Cubic TiMnFeCo from first principles

The starting structure is a calculated one from the Alexandria database (agm001294811).

Method
r2SCAN: meta-GGA DFT (VASP), gave the structure
PBEsol: plane-wave DFT (VASP), relaxed for itself
SevenNet-0: machine-learned potential, relaxed for itself

Computing times, on virtual CPUs of a shared Intel Xeon server
Method | k-points | One run
r2SCAN (VASP) | 11×11×11 | not given
r2SCAN (GPAW) | 11×11×11 | 2.4 min on 8 CPUs
PBEsol (VASP) | 11×11×11 | not given
TM (VASP) | 11×11×11 | not given
OFR2 (VASP) | 11×11×11 | not given
SevenNet-0 | n/a | under 1 s on 1 CPU
PBEsol+DMFT (w2dynamics) | 10×10×10 | not given
One run is the wall time to compute the 4-atom cell from scratch, at fixed geometry with those k-points, plus any analysis of its bands, orbitals and charges, which differs between methods. DMFT's k-points and times are for primitive cells, which can have fewer atoms, and one run covers its bands and all the iterations of its loop.

r2SCAN tends to overstate a metal's moments. The formation energy's elemental references include antiferromagnetic fcc Mn. The Fermi velocity is from interpolated bands, which at times puts it 10 to 20% too low. The density of states is a broadened average over interpolated bands, and can be 20% or more from the value at the Fermi level itself. Bulk TiMnFeCo was computed with parallel spins. At its relaxed geometry under PBEsol, one antiparallel start ends about 50 meV per magnetic atom higher, and no other order was tried. That test may not hold for r2SCAN, which finds much larger moments.

Properties
Property | Method and value
Formation energy (eV/atom) | PBEsol gives −0.221, SevenNet-0 gives −0.250
Spin moment per atom (μB) | PBEsol gives 1.03
Volume per atom (Å³) | PBEsol gives 11.70, SevenNet-0 gives 12.26
Bulk modulus (GPa) | PBEsol gives 210, SevenNet-0 gives 133
Density of states at E_F (states/eV per atom) | PBEsol gives 0.64
Shear modulus (GPa) | PBEsol gives 93, SevenNet-0 gives 38
Debye temperature from elasticity (K) | PBEsol gives 509, SevenNet-0 gives 332
Highest phonon at Γ (cm⁻¹) | PBEsol gives 270, SevenNet-0 gives 198
Mean Fermi velocity (10⁵ m/s) | PBEsol gives 1.7

Dynamical mean-field theory (PBEsol+DMFT in w2dynamics; U = 7.3 eV and J = 0.88 eV on Co d; U = 6.6 eV and J = 0.82 eV on Fe d; U = 6 eV and J = 0.76 eV on Mn d; U = 3.7 eV and J = 0.57 eV on Ti d) describes the paramagnet at 600 K. Such results depend on U and J. The paramagnet is a bad metal, in which d electrons of Mn scatter too strongly to form quasiparticles, so it has no mass enhancement. It has unscreened d moments of up to 3.3 μB.

Stability
At 0 K, PBEsol finds no imaginary vibration at the zone centre.

Structure
data_TiMnFeCo
_symmetry_space_group_name_H-M 'F-43m'
_symmetry_Int_Tables_number 216
_cell_length_a 5.855
_cell_length_b 5.855
_cell_length_c 5.855
_cell_angle_alpha 90
_cell_angle_beta 90
_cell_angle_gamma 90
loop_
_atom_site_label
_atom_site_fract_x
_atom_site_fract_y
_atom_site_fract_z
Ti1 0 0 0
Mn1 0 0 0.5
Fe1 0.25 0.25 0.25
Co1 0.25 0.25 0.75